Relaxed structures: CrTiN2

A uniaxial stress strained CrTiN2 along [001]. Positive strain is tensile. The atoms and the rest of the lattice relaxed, so that the only stress is the imposed one.

CrTiN2 (P4/mmm), +1.2% uniaxial strain along [001], spin-polarized, relaxed in PBEsol (VASP):
{"group": "P4/mmm", "cell": {"a": 2.935, "c": 4.181}, "sites": [["Cr", "1c", 0.5, 0.5, 0], ["N", "1a", 0, 0, 0], ["N", "1d", 0.5, 0.5, 0.5], ["Ti", "1b", 0, 0, 0.5]]}

CrTiN2 (P4/mmm), +1.2% uniaxial strain along [001], spin-polarized, relaxed in r2SCAN (VASP):
{"group": "P4/mmm", "cell": {"a": 2.973, "c": 4.234}, "sites": [["Cr", "1c", 0.5, 0.5, 0], ["N", "1a", 0, 0, 0], ["N", "1d", 0.5, 0.5, 0.5], ["Ti", "1b", 0, 0, 0.5]]}

CrTiN2 (P4/mmm), +2.4% uniaxial strain along [001], spin-polarized, relaxed in PBEsol (VASP):
{"group": "P4/mmm", "cell": {"a": 2.929, "c": 4.231}, "sites": [["Cr", "1c", 0.5, 0.5, 0], ["N", "1a", 0, 0, 0], ["N", "1d", 0.5, 0.5, 0.5], ["Ti", "1b", 0, 0, 0.5]]}

CrTiN2 (P4/mmm), +2.4% uniaxial strain along [001], spin-polarized, relaxed in r2SCAN (VASP):
{"group": "P4/mmm", "cell": {"a": 2.967, "c": 4.284}, "sites": [["Cr", "1c", 0.5, 0.5, 0], ["N", "1a", 0, 0, 0], ["N", "1d", 0.5, 0.5, 0.5], ["Ti", "1b", 0, 0, 0.5]]}

CrTiN2 (P4/mmm), +3.6% uniaxial strain along [001], spin-polarized, relaxed in PBEsol (VASP):
{"group": "P4/mmm", "cell": {"a": 2.924, "c": 4.281}, "sites": [["Cr", "1c", 0.5, 0.5, 0], ["N", "1a", 0, 0, 0], ["N", "1d", 0.5, 0.5, 0.5], ["Ti", "1b", 0, 0, 0.5]]}

CrTiN2 (P4/mmm), +3.6% uniaxial strain along [001], spin-polarized, relaxed in r2SCAN (VASP):
{"group": "P4/mmm", "cell": {"a": 2.962, "c": 4.334}, "sites": [["Cr", "1c", 0.5, 0.5, 0], ["N", "1a", 0, 0, 0], ["N", "1d", 0.5, 0.5, 0.5], ["Ti", "1b", 0, 0, 0.5]]}

CrTiN2 (P4/mmm), +3.6% uniaxial strain along [001], other dimensions held, spin-polarized, relaxed in PBEsol (VASP):
{"group": "P4/mmm", "cell": {"a": 2.94, "c": 4.281}, "sites": [["Cr", "1c", 0.5, 0.5, 0], ["N", "1a", 0, 0, 0], ["N", "1d", 0.5, 0.5, 0.5], ["Ti", "1b", 0, 0, 0.5]]}

CrTiN2 (P4/mmm), +3.6% uniaxial strain along [001], other dimensions held, spin-polarized, relaxed in r2SCAN (VASP):
{"group": "P4/mmm", "cell": {"a": 2.978, "c": 4.334}, "sites": [["Cr", "1c", 0.5, 0.5, 0], ["N", "1a", 0, 0, 0], ["N", "1d", 0.5, 0.5, 0.5], ["Ti", "1b", 0, 0, 0.5]]}
